Crystal record: YSc3S6 (Cm)

YSc3S6 was built from Sc2S3 (P-3m1) by replacing 25% of the Sc by Y in an ordered pattern.

Method
The DFT code relaxed the cell in r2SCAN+D3(BJ), with the DFT code's soft PAW datasets, plane waves to 500 eV, Gaussian smearing of 0.02 eV. A copy was also relaxed with the hybrid HSE06+D3(BJ) and rVV10.

Computing times, on virtual CPUs of a shared AMD EPYC server
Method | k-points | One run
r2SCAN+D3(BJ) | 7×7×7 | 2.5 min on 1 CPU
rVV10 | 7×7×7 | 1.7 min on 1 CPU
DD-r2SCANH | 4×4×4 | 91 s on 2 CPUs
HSE06+D3(BJ) | 4×4×4 | 75 s on 2 CPUs
One run is the wall time to compute the 10-atom cell from scratch, at fixed geometry with those k-points, plus any analysis of its bands, orbitals and charges, which differs between methods. One run of DD-r2SCANH leaves out the run for its permittivity. Semilocal runs correct the energies, forces and stresses of HSE06+D3(BJ) for a coarse k-mesh, and a single run's time leaves them out.

The formation energy's elemental references include the S8 molecule. HSE06+D3(BJ): In tests on layered crystals, this functional made a layer's own lattice about 1% too small, and put the layers about 3% too close. The HSE06+D3(BJ) k-mesh is coarse, which can put its gap about 0.05 eV off.

Structure
The crystal is monoclinic (Cm). Its primitive cell in fractional coordinates:
a, b, c = 3.789, 6.57, 9.737 Å; α, β, γ = 109.72°, 101.22°, 90°
S 0.0031 0.009 0.0061
S 0.5026 0.4975 0.0052
S 0.162 0.4967 0.3241
S 0.6604 0.9929 0.3209
S 0.3371 0.0216 0.6743
S 0.8325 0.48 0.6651
Y 0.4036 0.7361 0.8073
Sc 0.906 0.2403 0.8119
Sc 0.0958 0.7614 0.1916
Sc 0.5968 0.2645 0.1935

Properties
Band gap (eV): r2SCAN+D3(BJ) gives 2.01, HSE06+D3(BJ) gives 2.36, rVV10 gives 1.64
Formation energy (eV/atom): r2SCAN+D3(BJ) gives −2.260, HSE06+D3(BJ) gives −2.285, rVV10 gives −2.049
Volume per atom (Å³): r2SCAN+D3(BJ) gives 22.32, HSE06+D3(BJ) gives 21.31, rVV10 gives 22.77
Bulk modulus (GPa): HSE06+D3(BJ) gives 47, rVV10 gives 40

In r2SCAN+D3(BJ) the gap is indirect; the valence edge is mainly S p.

Stability
At 0 K, r2SCAN+D3(BJ) finds no imaginary vibration at the zone centre. Its r2SCAN+D3(BJ) energy of mixing from Sc2S3 and Y2S3 in the P-3m1 structure is +16 meV/atom.